Crystal record: Co3NiCu2 (C2/m)

The starting structure is that of Cu (Fm-3m), with 1/2 of the Cu replaced by Co and 1/6 of the Cu replaced by Ni in one ordered arrangement.

How was it computed?
The geometry is from PBE (Quantum ESPRESSO, 45 Ry cutoff) under symmetry constraints. Values from the machine-learned potential SevenNet-0 follow a separate relaxation.

Computing times, on virtual CPUs of a shared server
Method | k-points | One run
PBE (Quantum ESPRESSO) | 10×10×9 | 4 min on 16 CPUs
SevenNet-0 | n/a | under 1 s on 1 CPU
One run is the wall time to compute the 6-atom cell from scratch, at fixed geometry with those k-points, plus any analysis of its bands, orbitals and charges, which differs between methods.

The density of states is a broadened average over interpolated bands, and can be 20% or more from the value at the Fermi level itself. The spins were started parallel, and another order may lie lower.

Where are the atoms?
The crystal is monoclinic (C2/m). Its primitive cell in fractional coordinates:
a, b, c = 4.356, 4.356, 4.33 Å; α, β, γ = 99.38°, 99.38°, 119.87°
Co 0.8375 0.1625 0
Co 0 0 0.5
Co 0.1625 0.8375 0
Ni 0.5 0.5 0
Cu 0.3335 0.6665 0.5
Cu 0.6665 0.3335 0.5

What is known of its stability?
At 0 K, SevenNet-0 finds no imaginary vibration in a supercell of 48 atoms. In PBE it is unstable against its elements.

What does the calculation predict?
Property | Method and value
Formation energy (eV/atom) | PBE gives 0.130, SevenNet-0 gives 0.112
Spin moment per atom (μB) | PBE gives 0.93
Volume per atom (Å³) | PBE gives 11.23, SevenNet-0 gives 11.29
Bulk modulus (GPa) | SevenNet-0 gives 179
Density of states at E_F (states/eV per atom) | PBE gives 1.32

It has no band gap in PBE, and the states at the Fermi level are mainly Co d. Local-orbital LDA in the program SIESTA disagrees on the volume per atom, giving 10.29 Å³.